Relaxed structures: Pt7Ni2

In Pt7Ni2, one Ni atom in 6 was replaced by Fe, Co or Au. All runs used one cell of 27 atoms, in which the atoms and the lattice relaxed.

Pt7Ni2 (P-31m), spin-polarized, relaxed in PBEsol:
{"group": "P-31m", "cell": {"a": 4.714, "c": 6.633}, "sites": [["Ni", "2c", "1/3", "2/3", 0], ["Pt", "1a", 0, 0, 0], ["Pt", "6k", 0, 0.3371, 0.3234]]}

Pt7Ni2 (P-31m), spin-polarized, relaxed in r2SCAN+rVV10:
{"group": "P-31m", "cell": {"a": 4.742, "c": 6.648}, "sites": [["Ni", "2c", "1/3", "2/3", 0], ["Pt", "1a", 0, 0, 0], ["Pt", "6k", 0, 0.3385, 0.322]]}

Fe substituting for Ni in Pt7Ni2 (P-31m), 1 in 6, spin-polarized, relaxed in r2SCAN:
{"group": "R32", "cell": {"a": 8.253, "c": 20.037}, "sites": [["Fe", "3b", 0, 0, 0.5], ["Ni", "6c", 0, 0, 0.1665], ["Ni", "9e", 0, 0.3346, 0.5], ["Pt", "9e", 0, 0.6708, 0.5], ["Pt", "18f", 0.106, 0.2205, 0.3925], ["Pt", "18f", 0.1074, 0.22, 0.0593], ["Pt", "18f", 0.1083, 0.2205, 0.7265]]}

Fe substituting for Ni in Pt7Ni2 (P-31m), 1 in 6, spin-polarized, relaxed in PBEsol:
{"group": "R32", "cell": {"a": 8.169, "c": 19.943}, "sites": [["Fe", "3b", 0, 0, 0.5], ["Ni", "6c", 0, 0, 0.1665], ["Ni", "9e", 0, 0.3313, 0.5], ["Pt", "9e", 0, 0.668, 0.5], ["Pt", "18f", 0.1081, 0.2207, 0.3921], ["Pt", "18f", 0.1086, 0.221, 0.7257], ["Pt", "18f", 0.1087, 0.2208, 0.0587]]}

Fe substituting for Ni in Pt7Ni2 (P-31m), 1 in 6, spin-polarized, relaxed in r2SCAN+rVV10:
{"group": "R32", "cell": {"a": 8.22, "c": 19.959}, "sites": [["Fe", "3b", 0, 0, 0.5], ["Ni", "6c", 0, 0, 0.1665], ["Ni", "9e", 0, 0.3344, 0.5], ["Pt", "9e", 0, 0.6705, 0.5], ["Pt", "18f", 0.1063, 0.2206, 0.3924], ["Pt", "18f", 0.1075, 0.2201, 0.0592], ["Pt", "18f", 0.1084, 0.2205, 0.7263]]}

Co substituting for Ni in Pt7Ni2 (P-31m), 1 in 6, spin-polarized, relaxed in r2SCAN:
{"group": "R32", "cell": {"a": 8.241, "c": 20.059}, "sites": [["Co", "3b", 0, 0, 0.5], ["Ni", "6c", 0, 0, 0.1662], ["Ni", "9e", 0, 0.3329, 0.5], ["Pt", "9e", 0, 0.6693, 0.5], ["Pt", "18f", 0.1073, 0.2208, 0.3924], ["Pt", "18f", 0.1076, 0.2205, 0.0594], ["Pt", "18f", 0.1079, 0.2206, 0.7264]]}

Co substituting for Ni in Pt7Ni2 (P-31m), 1 in 6, spin-polarized, relaxed in PBEsol:
{"group": "R32", "cell": {"a": 8.164, "c": 19.923}, "sites": [["Co", "3b", 0, 0, 0.5], ["Ni", "6c", 0, 0, 0.1665], ["Ni", "9e", 0, 0.332, 0.5], ["Pt", "9e", 0, 0.6679, 0.5], ["Pt", "18f", 0.1081, 0.2207, 0.3922], ["Pt", "18f", 0.1086, 0.2208, 0.0588], ["Pt", "18f", 0.1087, 0.2211, 0.7257]]}

Co substituting for Ni in Pt7Ni2 (P-31m), 1 in 6, spin-polarized, relaxed in r2SCAN+rVV10:
{"group": "R32", "cell": {"a": 8.209, "c": 19.977}, "sites": [["Co", "3b", 0, 0, 0.5], ["Ni", "6c", 0, 0, 0.1663], ["Ni", "9e", 0, 0.3329, 0.5], ["Pt", "9e", 0, 0.669, 0.5], ["Pt", "18f", 0.1074, 0.2208, 0.3923], ["Pt", "18f", 0.1077, 0.2206, 0.0593], ["Pt", "18f", 0.108, 0.2206, 0.7263]]}

Au substituting for Ni in Pt7Ni2 (P-31m), 1 in 6, spin-polarized, relaxed in r2SCAN:
{"group": "R32", "cell": {"a": 8.271, "c": 20.189}, "sites": [["Au", "3b", 0, 0, 0.5], ["Ni", "6c", 0, 0, 0.1664], ["Ni", "9e", 0, 0.335, 0.5], ["Pt", "9e", 0, 0.6612, 0.5], ["Pt", "18f", 0.1068, 0.2205, 0.7264], ["Pt", "18f", 0.1069, 0.2202, 0.0595], ["Pt", "18f", 0.1081, 0.5536, 0.0565]]}

Au substituting for Ni in Pt7Ni2 (P-31m), 1 in 6, spin-polarized, relaxed in PBEsol:
{"group": "R32", "cell": {"a": 8.192, "c": 20.064}, "sites": [["Au", "3b", 0, 0, 0.5], ["Ni", "6c", 0, 0, "1/6"], ["Ni", "9e", 0, 0.336, 0.5], ["Pt", "9e", 0, 0.659, 0.5], ["Pt", "18f", 0.1079, 0.2211, 0.7255], ["Pt", "18f", 0.1084, 0.2208, 0.0589], ["Pt", "18f", 0.1086, 0.5542, 0.0565]]}

Au substituting for Ni in Pt7Ni2 (P-31m), 1 in 6, spin-polarized, relaxed in r2SCAN+rVV10:
{"group": "R32", "cell": {"a": 8.238, "c": 20.107}, "sites": [["Au", "3b", 0, 0, 0.5], ["Ni", "6c", 0, 0, 0.1664], ["Ni", "9e", 0, 0.335, 0.5], ["Pt", "9e", 0, 0.6611, 0.5], ["Pt", "18f", 0.1069, 0.2206, 0.7263], ["Pt", "18f", 0.1071, 0.2203, 0.0594], ["Pt", "18f", 0.1082, 0.5537, 0.0565]]}
